Relaxed structures: GeSi2C2Sn

In GeSi2C2Sn, every Ge atom was replaced by Ti, V, Hf or Pb. Each began in the structure of GeSi2C2Sn, and the atoms and the lattice relaxed within its symmetry.

TiSi2C2Sn (P3m1), unstable to distortion according to a learned potential, relaxed in PBEsol (GPAW):
{"group": "P3m1", "cell": {"a": 3.208, "c": 20.181}, "sites": [["C", "1a", 0, 0, 0.4022], ["C", "1b", "1/3", "2/3", 0.6774], ["C", "1c", "2/3", "1/3", 0.2477], ["C", "1c", "2/3", "1/3", 0.5233], ["Si", "1a", 0, 0, 0.4935], ["Si", "1a", 0, 0, 0.9855], ["Si", "1b", "1/3", "2/3", 0.2168], ["Si", "1b", "1/3", "2/3", 0.7675], ["Sn", "1c", "2/3", "1/3", 0.3559], ["Sn", "1c", "2/3", "1/3", 0.6312], ["Ti", "1a", 0, 0, 0.8603], ["Ti", "1b", "1/3", "2/3", 0.0848]]}

VSi2C2Sn (P3m1), spin-polarized, unstable to distortion according to a learned potential, relaxed in PBEsol (GPAW):
{"group": "P3m1", "cell": {"a": 3.234, "c": 19.402}, "sites": [["C", "1a", 0, 0, 0.399], ["C", "1b", "1/3", "2/3", 0.6843], ["C", "1c", "2/3", "1/3", 0.239], ["C", "1c", "2/3", "1/3", 0.5249], ["Si", "1a", 0, 0, 0.4943], ["Si", "1a", 0, 0, 0.989], ["Si", "1b", "1/3", "2/3", 0.2077], ["Si", "1b", "1/3", "2/3", 0.7784], ["Sn", "1c", "2/3", "1/3", 0.352], ["Sn", "1c", "2/3", "1/3", 0.6374], ["V", "1a", 0, 0, 0.8642], ["V", "1b", "1/3", "2/3", 0.076]]}

PbSi2C2Sn (P3m1), unstable to distortion according to a learned potential, relaxed in PBEsol (GPAW):
{"group": "P3m1", "cell": {"a": 3.313, "c": 21.385}, "sites": [["C", "1a", 0, 0, 0.4018], ["C", "1b", "1/3", "2/3", 0.6599], ["C", "1c", "2/3", "1/3", 0.2585], ["C", "1c", "2/3", "1/3", 0.5157], ["Pb", "1a", 0, 0, 0.8593], ["Pb", "1b", "1/3", "2/3", 0.1024], ["Si", "1a", 0, 0, 0.4893], ["Si", "1a", 0, 0, 0.9981], ["Si", "1b", "1/3", "2/3", 0.2336], ["Si", "1b", "1/3", "2/3", 0.7464], ["Sn", "1c", "2/3", "1/3", 0.3623], ["Sn", "1c", "2/3", "1/3", 0.619]]}

PbSi2C2Sn (P3m1), held on the lattice of GeSi2C2Sn, relaxed in PBEsol (GPAW):
{"group": "P3m1", "cell": {"a": 3.492, "c": 17.615}, "sites": [["C", "1a", 0, 0, 0.3919], ["C", "1b", "1/3", "2/3", 0.6758], ["C", "1c", "2/3", "1/3", 0.2345], ["C", "1c", "2/3", "1/3", 0.5197], ["Pb", "1a", 0, 0, 0.8589], ["Pb", "1b", "1/3", "2/3", 0.0792], ["Si", "1a", 0, 0, 0.4954], ["Si", "1a", 0, 0, 0.9962], ["Si", "1b", "1/3", "2/3", 0.2212], ["Si", "1b", "1/3", "2/3", 0.7775], ["Sn", "1c", "2/3", "1/3", 0.3572], ["Sn", "1c", "2/3", "1/3", 0.6387]]}
